Relaxed structures: InGaS3

Biaxial strain was applied to InGaS3 in the (010) plane. Positive strain is tensile. The atoms and the rest of the lattice relaxed, so that the only stress is the imposed one.

InGaS3 (Cmc21), -1.5% biaxial strain in the (010) plane, relaxed in r2SCAN+D3(BJ) (our DFT code):
{"group": "Cmc2_1", "cell": {"a": 3.706, "b": 19.464, "c": 6.062}, "sites": [["Ga", "4a", 0, 0.3865, 0.9435], ["In", "4a", 0, 0.1676, 0.9995], ["S", "4a", 0, 0.064, 0.29], ["S", "4a", 0, 0.2805, 0.764], ["S", "4a", 0, 0.3973, 0.3074]]}

InGaS3 (Cmc21), -1.5% biaxial strain in the (010) plane, relaxed in rVV10 (our DFT code):
{"group": "Cmc2_1", "cell": {"a": 3.776, "b": 19.526, "c": 6.163}, "sites": [["Ga", "4a", 0, 0.3887, 0.9449], ["In", "4a", 0, 0.1668, 0.9971], ["S", "4a", 0, 0.0613, 0.2898], ["S", "4a", 0, 0.2813, 0.7637], ["S", "4a", 0, 0.4003, 0.309]]}

InGaS3 (Cmc21), -0.75% biaxial strain in the (010) plane, relaxed in r2SCAN+D3(BJ) (our DFT code):
{"group": "Cmc2_1", "cell": {"a": 3.734, "b": 19.346, "c": 6.109}, "sites": [["Ga", "4a", 0, 0.386, 0.5559], ["In", "4a", 0, 0.1672, 0.5], ["S", "4a", 0, 0.0644, 0.208], ["S", "4a", 0, 0.2801, 0.738], ["S", "4a", 0, 0.397, 0.1937]]}

InGaS3 (Cmc21), -0.75% biaxial strain in the (010) plane, relaxed in rVV10 (our DFT code):
{"group": "Cmc2_1", "cell": {"a": 3.805, "b": 19.395, "c": 6.21}, "sites": [["Ga", "4a", 0, 0.3881, 0.9454], ["In", "4a", 0, 0.1662, 0.9976], ["S", "4a", 0, 0.0617, 0.2919], ["S", "4a", 0, 0.2808, 0.7617], ["S", "4a", 0, 0.4002, 0.3078]]}

InGaS3 (Cmc21), -0.75% biaxial strain in the (010) plane, relaxed in HSE06+D3 (VASP):
{"group": "Cmc2_1", "cell": {"a": 3.733, "b": 19.617, "c": 6.105}, "sites": [["Ga", "4a", 0, 0.3841, 0.9441], ["In", "4a", 0, 0.1683, 0.0001], ["S", "4a", 0, 0.0672, 0.2917], ["S", "4a", 0, 0.2799, 0.7616], ["S", "4a", 0, 0.3945, 0.3069]]}

InGaS3 (Cmc21), +0.75% biaxial strain in the (010) plane, relaxed in r2SCAN+D3(BJ) (our DFT code):
{"group": "Cmc2_1", "cell": {"a": 3.791, "b": 19.115, "c": 6.201}, "sites": [["Ga", "4a", 0, 0.3851, 0.9452], ["In", "4a", 0, 0.1663, 0.0006], ["S", "4a", 0, 0.0651, 0.2961], ["S", "4a", 0, 0.2795, 0.7583], ["S", "4a", 0, 0.3964, 0.3043]]}

InGaS3 (Cmc21), +0.75% biaxial strain in the (010) plane, relaxed in rVV10 (our DFT code):
{"group": "Cmc2_1", "cell": {"a": 3.863, "b": 19.149, "c": 6.304}, "sites": [["Ga", "4a", 0, 0.3871, 0.9465], ["In", "4a", 0, 0.1652, 0.9983], ["S", "4a", 0, 0.0623, 0.2959], ["S", "4a", 0, 0.2801, 0.7582], ["S", "4a", 0, 0.3998, 0.3056]]}

InGaS3 (Cmc21), +0.75% biaxial strain in the (010) plane, relaxed in HSE06+D3 (VASP):
{"group": "Cmc2_1", "cell": {"a": 3.79, "b": 19.368, "c": 6.198}, "sites": [["Ga", "4a", 0, 0.3834, 0.9453], ["In", "4a", 0, 0.1674, 0.0006], ["S", "4a", 0, 0.0678, 0.2956], ["S", "4a", 0, 0.2793, 0.7581], ["S", "4a", 0, 0.394, 0.3048]]}

InGaS3 (Cmc21), +1.5% biaxial strain in the (010) plane, relaxed in r2SCAN+D3(BJ) (our DFT code):
{"group": "Cmc2_1", "cell": {"a": 3.819, "b": 19.001, "c": 6.247}, "sites": [["Ga", "4a", 0, 0.3847, 0.5543], ["In", "4a", 0, 0.1659, 0.4993], ["S", "4a", 0, 0.0654, 0.202], ["S", "4a", 0, 0.2792, 0.7433], ["S", "4a", 0, 0.3961, 0.1967]]}

InGaS3 (Cmc21), +1.5% biaxial strain in the (010) plane, relaxed in rVV10 (our DFT code):
{"group": "Cmc2_1", "cell": {"a": 3.891, "b": 19.027, "c": 6.351}, "sites": [["Ga", "4a", 0, 0.3867, 0.9469], ["In", "4a", 0, 0.1647, 0.9985], ["S", "4a", 0, 0.0626, 0.2978], ["S", "4a", 0, 0.2797, 0.7567], ["S", "4a", 0, 0.3996, 0.3045]]}

InGaS3 (Cmc21), +1.5% biaxial strain in the (010) plane, relaxed in HSE06+D3 (VASP):
{"group": "Cmc2_1", "cell": {"a": 3.818, "b": 19.253, "c": 6.244}, "sites": [["Ga", "4a", 0, 0.3829, 0.9458], ["In", "4a", 0, 0.167, 0.0008], ["S", "4a", 0, 0.0682, 0.2976], ["S", "4a", 0, 0.279, 0.7565], ["S", "4a", 0, 0.3937, 0.3038]]}

InGaS3 (Cmc21), +1.5% biaxial strain in the (010) plane, other dimensions held, relaxed in r2SCAN+D3(BJ) (our DFT code):
{"group": "Cmc2_1", "cell": {"a": 3.819, "b": 19.228, "c": 6.247}, "sites": [["Ga", "4a", 0, 0.3835, 0.5544], ["In", "4a", 0, 0.1667, 0.4993], ["S", "4a", 0, 0.0671, 0.2022], ["S", "4a", 0, 0.2791, 0.7429], ["S", "4a", 0, 0.3948, 0.1968]]}

InGaS3 (Cmc21), +1.5% biaxial strain in the (010) plane, other dimensions held, relaxed in rVV10 (our DFT code):
{"group": "Cmc2_1", "cell": {"a": 3.891, "b": 19.272, "c": 6.351}, "sites": [["Ga", "4a", 0, 0.3857, 0.9468], ["In", "4a", 0, 0.1655, 0.9984], ["S", "4a", 0, 0.0641, 0.2974], ["S", "4a", 0, 0.2798, 0.7573], ["S", "4a", 0, 0.3983, 0.3045]]}

InGaS3 (Cmc21), +1.5% biaxial strain in the (010) plane, other dimensions held, relaxed in HSE06+D3 (VASP):
{"group": "Cmc2_1", "cell": {"a": 3.818, "b": 19.517, "c": 6.244}, "sites": [["Ga", "4a", 0, 0.3815, 0.9457], ["In", "4a", 0, 0.1679, 0.0007], ["S", "4a", 0, 0.0703, 0.2973], ["S", "4a", 0, 0.2788, 0.7569], ["S", "4a", 0, 0.3921, 0.3038]]}
